Relaxed structures: NaScO2

In strained NaScO2, one Na atom in 7 was replaced by Zn, Sr or Pb. All runs used one cell of 28 atoms, in which the atoms and the lattice normal to the strained plane relaxed.

NaScO2 (R-3m), under +4.5% of biaxial strain in the (0001) plane, relaxed in PBEsol (VASP):
{"group": "R-3m", "cell": {"a": 3.292, "c": 15.888}, "sites": [["Na", "3b", 0, 0, 0.5], ["O", "6c", 0, 0, 0.2669], ["Sc", "3a", 0, 0, 0]]}

Zn substituting for Na in NaScO2 (R-3m), under +4.5% of biaxial strain in the (0001) plane, 1 in 7, spin-polarized, relaxed in PBEsol (VASP):
{"group": "R-3", "cell": {"a": 8.711, "c": 15.938}, "sites": [["Na", "18f", 0.0486, 0.2396, 0.167], ["O", "6c", 0, 0, 0.2683], ["O", "18f", 0.0478, 0.238, 0.9337], ["O", "18f", 0.0482, 0.2413, 0.3992], ["Sc", "3a", 0, 0, 0], ["Sc", "18f", 0.05, 0.2384, 0.6657], ["Zn", "3b", 0, 0, 0.5]]}

Sr substituting for Na in NaScO2 (R-3m), under +4.5% of biaxial strain in the (0001) plane, 1 in 7, relaxed in PBEsol (VASP):
{"group": "R-3", "cell": {"a": 8.711, "c": 16.116}, "sites": [["Na", "18f", 0.0429, 0.2307, 0.1668], ["O", "6c", 0, 0, 0.2666], ["O", "18f", 0.0477, 0.2376, 0.9332], ["O", "18f", 0.0479, 0.2395, 0.4013], ["Sc", "3a", 0, 0, 0], ["Sc", "18f", 0.0477, 0.2418, 0.6694], ["Sr", "3b", 0, 0, 0.5]]}

Pb substituting for Na in NaScO2 (R-3m), under +4.5% of biaxial strain in the (0001) plane, 1 in 7, spin-polarized, relaxed in PBEsol (VASP):
{"group": "R-3", "cell": {"a": 8.711, "c": 16.375}, "sites": [["Na", "18f", 0.0451, 0.2332, 0.1672], ["O", "6c", 0, 0, 0.2689], ["O", "18f", 0.0475, 0.2443, 0.3962], ["O", "18f", 0.048, 0.2363, 0.9338], ["Pb", "3b", 0, 0, 0.5], ["Sc", "3a", 0, 0, 0], ["Sc", "18f", 0.0507, 0.2423, 0.6678]]}
